Computed properties of NbTi6Mo (P4/mmm)

NbTi6Mo was derived from NbW6Mo (P4/mmm) by replacing W by Ti.

How was it computed?
The geometry is from PBEsol (GPAW, 650 eV cutoff) under symmetry constraints. Values from the machine-learned potential SevenNet-l3i5 and r2SCAN (VASP) follow a separate relaxation.

Computing times, on virtual CPUs of a shared Intel Xeon server
Method | k-points | One run
PBEsol (GPAW) | 8×8×6 | 3.7 min on 6 CPUs
mBEEF (VASP) | 8×8×6 | not given
r2SCAN (VASP) | 8×8×6 | not given
SevenNet-l3i5 | n/a | under 1 s on 1 CPU
One run is the wall time to compute the 8-atom cell from scratch, at fixed geometry with those k-points, plus any analysis of its bands, orbitals and charges, which differs between methods.

A machine-learned potential finds that this structure, once disturbed, distorts and gains at least 11 meV per atom. The density of states is a broadened average over interpolated bands, and can be 20% or more from the value at the Fermi level itself.

What does the calculation predict?
Method | Formation energy (eV/atom) | Volume per atom (Å³) | Bulk modulus (GPa) | Density of states at E_F (states/eV per atom)
PBEsol | 0.033 | 16.25 | n/a | 1.99
SevenNet-l3i5 | −0.065 | 16.80 | 137 | n/a
r2SCAN | 0.053 | 16.87 | n/a | 1.91

It has no band gap in PBEsol, and the states at the Fermi level are mainly Ti d.

What is known of its stability?
At 0 K, SevenNet-l3i5 finds no imaginary vibration in a supercell of 64 atoms. In PBEsol it is unstable against its elements.

Where are the atoms?
data_NbTi6Mo
_symmetry_space_group_name_H-M 'P4/mmm'
_symmetry_Int_Tables_number 123
_cell_length_a 4.494
_cell_length_b 4.494
_cell_length_c 6.437
_cell_angle_alpha 90
_cell_angle_beta 90
_cell_angle_gamma 90
loop_
_atom_site_label
_atom_site_fract_x
_atom_site_fract_y
_atom_site_fract_z
Nb1 0 0 0
Mo1 0.5 0.5 0.5
Ti1 0 0 0.5
Ti2 0.5 0.5 0
Ti3 0 0.5 0.263